Relaxed structures: Sc2GaN3

A uniaxial stress strained Sc2GaN3 along [100]. Positive strain is tensile. Indices refer to the conventional cell of the ordered crystal (C2/m). On the cubic axes of the simpler crystal in which Sc and Ga aren't told apart, [100] is of the type <552>. The atoms and the rest of the lattice relaxed, so that the only stress is the imposed one.

Sc2GaN3 (C2/m), relaxed in PBE (VASP):
{"group": "C2/m", "cell": {"a": 16.18, "b": 3.142, "c": 5.456, "beta": 107.98}, "sites": [["Ga", "4i", 0.1669, 0, 0.3293], ["N", "4i", 0.0832, 0, 0.9077], ["N", "4i", 0.0857, 0.5, 0.4131], ["N", "4i", 0.2459, 0.5, 0.2544], ["Sc", "2b", 0, 0.5, 0], ["Sc", "2c", 0, 0, 0.5], ["Sc", "4i", 0.1683, 0.5, 0.8244]]}

Sc2GaN3 (C2/m), -1% uniaxial strain along [100], relaxed in PBE (VASP):
{"group": "C2/m", "cell": {"a": 16.018, "b": 3.142, "c": 5.472, "beta": 107.6}, "sites": [["Ga", "4i", 0.1666, 0, 0.3282], ["N", "4i", 0.0829, 0, 0.9061], ["N", "4i", 0.086, 0.5, 0.4125], ["N", "4i", 0.2453, 0.5, 0.2532], ["Sc", "2b", 0, 0.5, 0], ["Sc", "2c", 0, 0, 0.5], ["Sc", "4i", 0.1685, 0.5, 0.8234]]}

Sc2GaN3 (C2/m), -2% uniaxial strain along [100], relaxed in PBE (VASP):
{"group": "C2/m", "cell": {"a": 15.856, "b": 3.143, "c": 5.488, "beta": 107.29}, "sites": [["Ga", "4i", 0.1663, 0, 0.3272], ["N", "4i", 0.0827, 0, 0.9047], ["N", "4i", 0.0861, 0.5, 0.4121], ["N", "4i", 0.2449, 0.5, 0.2522], ["Sc", "2b", 0, 0.5, 0], ["Sc", "2c", 0, 0, 0.5], ["Sc", "4i", 0.1687, 0.5, 0.8225]]}

Sc2GaN3 (C2/m), -3% uniaxial strain along [100], relaxed in PBE (VASP):
{"group": "C2/m", "cell": {"a": 15.695, "b": 3.145, "c": 5.504, "beta": 107.04}, "sites": [["Ga", "4i", 0.166, 0, 0.3265], ["N", "4i", 0.0825, 0, 0.9036], ["N", "4i", 0.0862, 0.5, 0.4119], ["N", "4i", 0.2446, 0.5, 0.2514], ["Sc", "2b", 0, 0.5, 0], ["Sc", "2c", 0, 0, 0.5], ["Sc", "4i", 0.1689, 0.5, 0.8218]]}

Sc2GaN3 (C2/m), -3% uniaxial strain along [100], other dimensions held, relaxed in PBE (VASP):
{"group": "P-1", "cell": {"a": 3.142, "b": 5.441, "c": 8.003, "alpha": 107.11, "beta": 101.32, "gamma": 90.0}, "sites": [["Ga", "2i", 0.1662, 0.3278, 0.3324], ["N", "2i", 0.0831, 0.9067, 0.1662], ["N", "2i", 0.2547, 0.7464, 0.5094], ["N", "2i", 0.4141, 0.5875, 0.8282], ["Sc", "1c", 0, 0.5, 0], ["Sc", "1d", 0.5, 0, 0], ["Sc", "2i", 0.3311, 0.1769, 0.6623]]}
